Relaxed structures: Bi3SbTe6

In a sheet of Bi3SbTe6, every Bi atom was replaced by Sc, Ga, Y or In. Each began in the structure of Bi3SbTe6, and the atoms and the in-plane lattice relaxed within its symmetry.

A sheet of Sc3SbTe6, relaxed in PBEsol:
10
Lattice="7.1618 0 0 0 4.1072 0 0 0 20.0401" pbc="T T F"
Te 4.545 0 6.43
Te 1.369 2.054 6.582
Sb 5.99 2.054 7.858
Sc 2.325 0 8.38
Te 7.149 0 10.069
Te 3.607 2.054 10.058
Sc 4.79 0 11.939
Sc 1.207 2.054 11.894
Te 2.406 0 13.413
Te 6.001 2.054 13.428

A sheet of Ga3SbTe6, unstable to distortion according to a learned potential, relaxed in PBEsol:
10
Lattice="6.8588 0 0 0 4.1318 0 0 0 19.8137" pbc="T T F"
Te 0.471 2.066 5.918
Te 4.047 0 6.459
Ga 1.58 0 7.23
Sb 5.478 2.066 8.132
Te 0.407 0 9.563
Te 3.275 2.066 10.369
Ga 4.657 0 11.766
Ga 1.853 2.066 12.655
Te 6.157 2.066 12.922
Te 2.939 0 13.91

A sheet of Y3SbTe6, relaxed in PBEsol:
10
Lattice="7.4546 0 0 0 4.2857 0 0 0 20.3209" pbc="T T F"
Te 4.892 0 6.506
Te 1.306 2.143 6.571
Sb 6.262 2.143 7.945
Y 2.429 0 8.398
Te 7.411 0 10.152
Te 3.769 2.143 10.163
Y 1.24 2.143 12.105
Y 4.977 0 12.165
Te 2.479 0 13.709
Te 6.237 2.143 13.735

A sheet of In3SbTe6, relaxed in PBEsol:
10
Lattice="7.2968 0 0 0 4.2454 0 0 0 20.1397" pbc="T T F"
Te 4.844 0 6.387
Te 1.121 2.123 6.605
In 2.507 0 8.071
Sb 5.988 2.123 8.125
Te 3.406 2.123 9.989
Te 7.123 0 10.121
In 1.272 2.123 12.011
In 5.067 0 12.145
Te 2.572 0 13.444
Te 6.23 2.123 13.648

A sheet of In3SbTe6, held on the lattice of Bi3SbTe6, relaxed in PBEsol:
10
Lattice="7.4895 0 0 0 4.315 0 0 0 20.4884" pbc="T T F"
Te 4.961 0 6.598
Te 1.103 2.157 6.855
In 2.589 0 8.238
Sb 6.118 2.157 8.323
Te 3.458 2.157 10.131
Te 7.249 0 10.299
In 1.325 2.157 12.133
In 5.252 0 12.363
Te 2.673 0 13.527
Te 6.464 2.157 13.801
